Crystal record: KH3NBr (P21)

This crystal was derived from LiH3NI (P21) by replacing I by Br, then replacing Li by K.

Method
VASP relaxed the cell in PBEsol, with PBE PAW potentials (H, N, K_sv, Br), a 520 eV cutoff, Gaussian smearing of 0.02 eV. That geometry also served for the hybrid HSE06 (Quantum ESPRESSO) and r2SCAN (Quantum ESPRESSO).

Computing times, on virtual CPUs of a shared Intel Xeon server
Method | k-points | One run
PBEsol (VASP) | 6×5×4 | not given
r2SCAN (Quantum ESPRESSO) | 6×5×4 | 6.2 min on 12 CPUs
HSE06 (Quantum ESPRESSO) | 4×3×2 | 5.1 min on 16 CPUs
DD-PBE0 (VASP) | 4×3×2 | not given
HSE06+BSE (VASP) | 6×4×3 | not given
One run is the wall time to compute the 12-atom cell from scratch, at fixed geometry with those k-points, plus any analysis of its bands, orbitals and charges, which differs between methods. One run of DD-PBE0 (VASP) leaves out the run for its permittivity. The time of a method with +BSE in its name includes its semilocal bands and screening, but not the run whose gap it borrows.

An atom moved by 1.0 Å as the cell relaxed, so its bonds may not be those that it was built with. The cell's proportions changed by 28% as it relaxed. The formation energy's elemental references include the Br2 molecule.

Structure
{"space_group": "P21 (No. 4)", "abc_angstrom": [4.856, 7.152, 7.047], "angles": [90, 97.48, 90], "sites": [["H", "2a", 0.1184, 0.3855, 0.8475], ["H", "2a", 0.2527, 0.2128, 0.9848], ["H", "2a", 0.0766, 0.7673, 0.0155], ["K", "2a", 0.1719, 0.4732, 0.3372], ["N", "2a", 0.0767, 0.2542, 0.897], ["Br", "2a", 0.6585, 0.1889, 0.2713]]}

Properties
Method | Band gap (eV) | Formation energy (eV/atom) | Volume per atom (Å³) | Harmonic-mean electron mass (m_e)
PBEsol | 4.16 | −0.859 | 20.23 | 0.467
HSE06 | 5.40 | n/a | n/a | n/a
r2SCAN | 4.66 | n/a | n/a | 0.468

In PBEsol the gap is nearly direct; the valence edge is mainly N p and Br p. The hybrid DD-PBE0 in the program VASP disagrees on the band gap, giving 7.74 eV. OFR2 in the program VASP has no result, as it failed a test of convergence. The machine-learned potential MACE-MPA-0+D3(BJ) has no result, as it relaxes the crystal to another structure. Excitons were added by the Bethe-Salpeter equation (HSE06+BSE, in VASP), on r2SCAN bands moved rigidly to the gap of HSE06. In tests, such excitons' binding energies lay 10 to 90% above those of published calculations. The ions are held still. In a polar crystal their screening weakens the real binding, at times severalfold if it is well under 1 eV. The equation's k-mesh and limited bands can put its refractive index 5% off, or 10% near the absorption edge. HSE06's gap is often 1 to 3 eV too narrow in a wide-gap crystal, and about 1 eV in a thin film, which puts the excitons too low by as much, and an index up to 15% too high. In HSE06+BSE, the lowest direct exciton's binding energy is 1.44 eV, the lowest bright exciton's energy is 3.97 eV and the mean refractive index at 589 nm is 1.66. The binding energy counts from the smallest direct gap, and that exciton is bright.